Relaxed structures: BiSbSeTe2

Sheets with different numbers of (0001) layers were taken from layered BiSbSeTe2, stacked as in the bulk. Each sheet stands free in vacuum, and its atoms and in-plane lattice relaxed.

BiSbSeTe2 (R3m), relaxed in PBE+D3(BJ) (GPAW):
{"group": "R3m", "cell": {"a": 4.238, "c": 29.439}, "sites": [["Bi", "3a", 0, 0, 0.3942], ["Sb", "3a", 0, 0, 0.6053], ["Se", "3a", 0, 0, 0.998], ["Te", "3a", 0, 0, 0.2137], ["Te", "3a", 0, 0, 0.7889]]}
